Relaxed structures: Ti3Sn2N5

Biaxial strain was applied to Ti3Sn2N5 in the (010) plane. Positive strain is tensile. Indices refer to the conventional cell of the ordered crystal (C2/m). The atoms and the rest of the lattice relaxed, so that the only stress is the imposed one.

Ti3Sn2N5 (C2/m), relaxed in r2SCAN:
{"group": "C2/m", "cell": {"a": 12.267, "b": 3.095, "c": 7.774, "beta": 122.09}, "sites": [["N", "2d", 0, 0.5, 0.5], ["N", "4i", 0.0427, 0, 0.8684], ["N", "4i", 0.1791, 0.5, 0.3158], ["Sn", "4i", 0.1571, 0.5, 0.8035], ["Ti", "2b", 0, 0.5, 0], ["Ti", "4i", 0.1234, 0, 0.4029]]}

Ti3Sn2N5 (C2/m), -1% biaxial strain in the (010) plane, relaxed in r2SCAN:
{"group": "C2/m", "cell": {"a": 12.14, "b": 3.105, "c": 7.696, "beta": 122.09}, "sites": [["N", "2d", 0, 0.5, 0.5], ["N", "4i", 0.0441, 0, 0.8691], ["N", "4i", 0.1795, 0.5, 0.3142], ["Sn", "4i", 0.1591, 0.5, 0.8044], ["Ti", "2b", 0, 0.5, 0], ["Ti", "4i", 0.1234, 0, 0.4033]]}

Ti3Sn2N5 (C2/m), -1% biaxial strain in the (010) plane, relaxed in PBEsol:
{"group": "C2/m", "cell": {"a": 11.503, "b": 3.082, "c": 7.659, "beta": 120.57}, "sites": [["N", "2d", 0, 0.5, 0.5], ["N", "4i", 0.0476, 0, 0.8708], ["N", "4i", 0.188, 0.5, 0.3114], ["Sn", "4i", 0.1756, 0.5, 0.8007], ["Ti", "2b", 0, 0.5, 0], ["Ti", "4i", 0.1168, 0, 0.3966]]}

Ti3Sn2N5 (C2/m), -2% biaxial strain in the (010) plane, relaxed in r2SCAN:
{"group": "C2/m", "cell": {"a": 12.018, "b": 3.116, "c": 7.618, "beta": 122.09}, "sites": [["N", "2d", 0, 0.5, 0.5], ["N", "4i", 0.0451, 0, 0.8696], ["N", "4i", 0.18, 0.5, 0.3127], ["Sn", "4i", 0.1611, 0.5, 0.8054], ["Ti", "2b", 0, 0.5, 0], ["Ti", "4i", 0.1232, 0, 0.4041]]}

Ti3Sn2N5 (C2/m), -2% biaxial strain in the (010) plane, relaxed in PBEsol:
{"group": "C2/m", "cell": {"a": 11.387, "b": 3.093, "c": 7.581, "beta": 120.57}, "sites": [["N", "2d", 0, 0.5, 0.5], ["N", "4i", 0.0491, 0, 0.8718], ["N", "4i", 0.1883, 0.5, 0.3097], ["Sn", "4i", 0.1794, 0.5, 0.8015], ["Ti", "2b", 0, 0.5, 0], ["Ti", "4i", 0.1152, 0, 0.3967]]}

Ti3Sn2N5 (C2/m), -3% biaxial strain in the (010) plane, relaxed in r2SCAN:
{"group": "C2/m", "cell": {"a": 11.895, "b": 3.127, "c": 7.541, "beta": 122.09}, "sites": [["N", "2d", 0, 0.5, 0.5], ["N", "4i", 0.0463, 0, 0.8703], ["N", "4i", 0.1803, 0.5, 0.3113], ["Sn", "4i", 0.1633, 0.5, 0.8061], ["Ti", "2b", 0, 0.5, 0], ["Ti", "4i", 0.1227, 0, 0.4043]]}

Ti3Sn2N5 (C2/m), -3% biaxial strain in the (010) plane, relaxed in PBEsol:
{"group": "C2/m", "cell": {"a": 11.27, "b": 3.103, "c": 7.504, "beta": 120.57}, "sites": [["N", "2d", 0, 0.5, 0.5], ["N", "4i", 0.0508, 0, 0.873], ["N", "4i", 0.1891, 0.5, 0.3079], ["Sn", "4i", 0.1848, 0.5, 0.8023], ["Ti", "2b", 0, 0.5, 0], ["Ti", "4i", 0.1125, 0, 0.3971]]}

Ti3Sn2N5 (C2/m), -3% biaxial strain in the (010) plane, other dimensions held, relaxed in r2SCAN:
{"group": "C2/m", "cell": {"a": 11.895, "b": 3.094, "c": 7.541, "beta": 122.09}, "sites": [["N", "2d", 0, 0.5, 0.5], ["N", "4i", 0.0466, 0, 0.8703], ["N", "4i", 0.1803, 0.5, 0.3107], ["Sn", "4i", 0.1642, 0.5, 0.8058], ["Ti", "2b", 0, 0.5, 0], ["Ti", "4i", 0.1224, 0, 0.4051]]}

Ti3Sn2N5 (C2/m), -3% biaxial strain in the (010) plane, other dimensions held, relaxed in PBEsol:
{"group": "C2/m", "cell": {"a": 11.27, "b": 3.073, "c": 7.504, "beta": 120.57}, "sites": [["N", "2d", 0, 0.5, 0.5], ["N", "4i", 0.0516, 0, 0.8733], ["N", "4i", 0.1897, 0.5, 0.307], ["Sn", "4i", 0.1873, 0.5, 0.8021], ["Ti", "2b", 0, 0.5, 0], ["Ti", "4i", 0.1108, 0, 0.3973]]}
